Relaxed structures: Al4N3P

In Al4N3P, every Al atom was replaced by B, Ga or In. Each began in the structure of Al4N3P, and the atoms and the lattice relaxed within its symmetry.

Ga4N3P (P3m1), held on the lattice of Al4N3P, relaxed in PBEsol:
{"group": "P3m1", "cell": {"a": 3.266, "c": 10.81}, "sites": [["Ga", "1b", "1/3", "2/3", 0.5293], ["Ga", "1b", "1/3", "2/3", 0.9881], ["Ga", "1c", "2/3", "1/3", 0.216], ["Ga", "1c", "2/3", "1/3", 0.7588], ["N", "1b", "1/3", "2/3", 0.8102], ["N", "1c", "2/3", "1/3", 0.0393], ["N", "1c", "2/3", "1/3", 0.5807], ["P", "1b", "1/3", "2/3", 0.3178]]}
